Magnetic moments of DyGdNi2B8 (I4/mmm)

The starting structure is that of DyNiB4 (I4/mmm), with the Dy on one of its sites replaced by Gd.

VASP relaxed the atoms and the lattice in PBE+U, with PBE PAW potentials (B, Ni_pv, Gd, Dy_3), a 520 eV cutoff, Gaussian smearing of 0.1 eV, U = 6 eV on Gd f and 5×5×5 k-points along the computed cell's own vectors. The spins are collinear and spin–orbit coupling is left out, so no moment has an orbital part. An atom's moment is the part within a sphere round it, so the atoms' moments needn't add up to the cell's. In a test, a search of spin orders like the one below ended with antiparallel spins for three in four known antiferromagnets, and with parallel ones for seven in eight ferromagnets.

Computing times, on virtual CPUs of a shared Intel Xeon server
Method | k-points | Work | Runs | Total CPU time
PBE+U (VASP) | 5×5×5 | 1 cell of 24 atoms, relaxed | 4 | 5 h
A total includes any relaxation, mostly from another method's geometry, and further runs for band edges, spin states, other properties or references, whose cells and meshes can differ.

The 4f electrons of Dy are frozen in the core, as in Dy³⁺, so no computed moment includes theirs. By Hund's rules the free ion has 10 μB, from spin and orbit together, and a crystal's field can lower that. The PBE+U formation energy is against the pure elements, each relaxed by the same method, and has no fitted corrections. In a test on known compounds, such values lay typically 0.05 eV per atom from measured enthalpies, and over 0.18 in one case of ten. It doesn't show whether the crystal is stable against other compounds.

The crystal is tetragonal, I4/mmm (No. 139), with a = 7.550 Å, c = 8.534 Å. These and the sites are of the conventional cell, and the computed one has 24 atoms.

Element | Site | Position | Spin moment in PBE+U, without the 4f electrons of Dy (μB)
B | 16l | 0.1118, 0.2762, 0 | −0.01
B | 16m | 0.2663, 0.2663, 0.1525 | 0.00
Ni | 8j | 0, 0.2291, 1/2 | 0.04
Gd | 4e | 0, 0, 0.2034 | 6.89
Dy | 4d | 0, 1/2, 1/4 | 0.01

Property | Method and value
Net spin moment of the 24-atom cell, without the 4f electrons of Dy | PBE+U gives 14.48 μB
Formation energy | PBE+U gives −0.568 eV/atom
Volume | PBE+U gives 10.13 Å³ per atom

In PBE+U the state given has parallel spins, and no gap or one of under 0.1 eV. Its spins started with sizes of 1.5 μB on Ni and 7 μB on Gd. The crystal was first relaxed from a start with the spin of Gd opposed to those of the 3d metals, and two other patterns of signs were then tried at that geometry. The first state is the one given. The nearest other had antiparallel spins that cancel, and lay 6 meV per atom of Gd above it. So small a difference leaves the true order open. The relaxation kept the symmetry of the atoms and their starting spins. Any distortions of under 0.02 Å were then averaged out.